Relaxed structures: TiN

Films of TiN with (001) faces were cut to different thicknesses. Each has the bulk's composition, and bare surfaces. The in-plane lattice was held at the bulk's, and all atoms relaxed.

The (001) surface of TiN (Fm-3m), 16.8 Å film, relaxed in PBEsol (VASP):
16
Lattice="2.9743 0 0 0 2.9743 0 0 0 27.7211" pbc="T T F"
N 0 0 6.439
Ti 1.487 1.487 6.612
Ti 0 0 8.609
N 1.487 1.487 8.594
N 0 0 10.713
Ti 1.487 1.487 10.696
Ti 0 0 12.829
N 1.487 1.487 12.792
N 0 0 14.93
Ti 1.487 1.487 14.892
Ti 0 0 17.025
N 1.487 1.487 17.008
N 0 0 19.127
Ti 1.487 1.487 19.112
Ti 0 0 21.109
N 1.487 1.487 21.282
